Crystal record: MgCuSe2 (P3m1)

MgCuSe2 was derived from MgZnO2 (P3m1; itself made from ZnO by substitution) by replacing O by Se, then replacing Zn by Cu.

How was it computed?
We optimised the atoms and lattice with plane-wave PBE in Quantum ESPRESSO, keeping the symmetry. For comparison we relaxed it with the machine-learned potential PET-MAD-S 1.6 and AM05 (VASP).

Computing times, on virtual CPUs of a shared server
Method | k-points | One run
PBE (Quantum ESPRESSO) | 11×11×6 | 2.3 min on 2 CPUs
AM05 (VASP) | 11×11×6 | not given
PET-MAD-S 1.6 | n/a | under 1 s on 1 CPU
One run is the wall time to compute the 4-atom cell from scratch, at fixed geometry with those k-points, plus any analysis of its bands, orbitals and charges, which differs between methods.

The density of states is a broadened average over interpolated bands, and can be 20% or more from the value at the Fermi level itself. The Fermi velocity is from interpolated bands, which at times puts it 10 to 20% too low.

Where are the atoms?
The crystal is trigonal (P3m1). Its primitive cell in extended XYZ format, in Å:
4
Lattice="4.0313 0 0 -2.0157 3.4912 0 0 0 6.778" pbc="T T T"
Se 0 0 6.056
Se 2.016 1.164 2.437
Mg 0 0 3.435
Cu 2.016 1.164 0.006

What does the calculation predict?
Property | PBE | PET-MAD-S 1.6 | AM05
Formation energy (eV/atom) | −0.596 | −0.725 | n/a
Volume per atom (Å³) | 23.85 | 23.31 | 23.06
Bulk modulus (GPa) | n/a | 53 | n/a
Density of states at E_F (states/eV per atom) | 0.60 | n/a | 0.57
Mean Fermi velocity (10⁵ m/s) | 3.2 | n/a | 3.4

It has no band gap in PBE, and the states at the Fermi level are mainly Se p and Cu d.

What is known of its stability?
At 0 K, PET-MAD-S 1.6 finds no imaginary vibration in a supercell of 32 atoms.